Computed properties of YAgMo2O8 (P-3m1)

YAgMo2O8 was derived from ScAgMo2O8 (P-3m1) by replacing Sc by Y.

The geometry is from HSE06 (our DFT code, 420 eV cutoff) under symmetry constraints. Single-point runs followed with mBEEF (VASP). Values from r2SCAN (our DFT code) and the machine-learned potential PET-MAD-S 1.6+D3(BJ) follow a separate relaxation.

Computing times, on virtual CPUs of a shared AMD EPYC server
Method | k-points | One run
HSE06 (our DFT code) | 5×5×4 | 73 s on 2 CPUs
r2SCAN (our DFT code) | 5×5×4 | 31 s on 1 CPU
mBEEF (VASP) | 5×5×4 | not given
r2SCAN+rVV10 (our DFT code) | 5×5×4 | 28 s on 1 CPU
DD-r2SCANH (VASP) | 3×3×2 | not given
HSE06+BSE (VASP) | 5×5×4 | not given
PET-MAD-S 1.6+D3(BJ) | n/a | under 1 s on 1 CPU
One run is the wall time to compute the 12-atom cell from scratch, at fixed geometry with those k-points, plus any analysis of its bands, orbitals and charges, which differs between methods. One run of DD-r2SCANH (VASP) leaves out the run for its permittivity. The time of a method with +BSE in its name includes its semilocal bands and screening, but not the run whose gap it borrows.

A machine-learned potential finds that this structure, once disturbed, distorts and gains at least 13 meV per atom. mBEEF is a meta-GGA that was fitted to molecules, solids and adsorption together. mBEEF typically makes a semiconductor's gap 0.5 eV too narrow.

Property | Method and value
Band gap (eV) | HSE06 gives 5.06, r2SCAN gives 3.51, mBEEF gives 3.77
Formation energy (eV/atom) | HSE06 gives −2.151, r2SCAN gives −2.282
Volume per atom (Å³) | HSE06 gives 17.20, r2SCAN gives 16.77, PET-MAD-S 1.6+D3(BJ) gives 16.58
Highest TO phonon at Γ (cm⁻¹) | PET-MAD-S 1.6+D3(BJ) gives 953

In HSE06 the gap is nearly direct. The hybrid DD-r2SCANH in the program VASP disagrees on the band gap, giving 6.56 eV. Excitons were added by the Bethe-Salpeter equation (HSE06+BSE, in VASP), on PBEsol bands moved rigidly to the gap of HSE06. In tests, such excitons' binding energies lay up to 35% above those of published calculations. The ions are held still. In a polar crystal their screening weakens the real binding, at times severalfold if it is well under 1 eV. The equation's k-mesh and limited bands can put its refractive index 5% off, or 10% near the absorption edge. HSE06's gap is often 1 to 3 eV too narrow in a wide-gap crystal, and about 1 eV in a thin film, which puts the excitons too low by as much, and an index up to 15% too high. In HSE06+BSE, the lowest direct exciton's binding energy is 1.85 eV, the lowest bright exciton's energy is 3.82 eV and the mean refractive index at 589 nm is 1.97. The binding energy counts from the smallest direct gap, and that exciton is dark or weak.

At 0 K, PBEsol in our DFT code finds it unstable, with imaginary vibration at the zone centre (down to 47i cm⁻¹).

Trigonal, P-3m1 (No. 164), with a = 5.956 Å, c = 6.716 Å
O 2d (2/3, 1/3, 0.046), 6i (0.1701, 0.3401, 0.291)
Y 1b (0, 0, 1/2)
Mo 2d (1/3, 2/3, 0.207)
Ag 1a (0, 0, 0)

Y has 6 O at 2.25 Å; Ag has 6 O at 2.63 Å; Mo has 4 O at 1.69 to 1.78 Å.